Relaxed structures: Cu2Cd

The amount of Ag in Cu2Cd was varied, by putting it in place of one Cd atom in cells of 36 and 12 atoms. In each cell the atoms and the lattice relaxed.

Cu2Cd (P63/mmc), relaxed in PBE (GPAW):
{"group": "P6_3/mmc", "cell": {"a": 5.078, "c": 8.04}, "sites": [["Cd", "4f", "1/3", "2/3", 0.0611], ["Cu", "2a", 0, 0, 0], ["Cu", "6h", 0.169, 0.338, 0.75]]}

Ag substituting for Cd in Cu2Cd (P63/mmc), 8.33% Ag, relaxed in PBE (GPAW):
{"group": "P31m", "cell": {"a": 8.736, "c": 8.107}, "sites": [["Ag", "1a", 0, 0, 0.4389], ["Cd", "1a", 0, 0, 0.0669], ["Cd", "2b", "1/3", "2/3", 0.0617], ["Cd", "2b", "1/3", "2/3", 0.4399], ["Cd", "3c", 0, 0.667, 0.938], ["Cd", "3c", 0, 0.6727, 0.5593], ["Cu", "3c", 0, 0.1644, 0.75], ["Cu", "3c", 0, 0.3325, 0.4999], ["Cu", "3c", 0, 0.3334, 0], ["Cu", "3c", 0, 0.5021, 0.2505], ["Cu", "6d", 0.1644, 0.8316, 0.25], ["Cu", "6d", 0.1683, 0.5025, 0.7497]]}

Ag substituting for Cd in Cu2Cd (P63/mmc), 25% Ag, relaxed in PBE (GPAW):
12
Lattice="5.0347 0 0 -2.5173 4.3602 0 0 0 8.0684" pbc="T T T"
Cu 0 0 -0.001
Cd 0 2.907 0.531
Cu 1.273 0.735 2.021
Cu 3.762 0.735 2.021
Cu 2.517 2.891 2.021
Ag 0 2.907 3.557
Cu 0 0 4.035
Cd 2.517 1.453 4.486
Cu 0 1.473 6.047
Cu -1.241 3.623 6.047
Cu 1.241 3.623 6.047
Cd 2.517 1.453 7.565
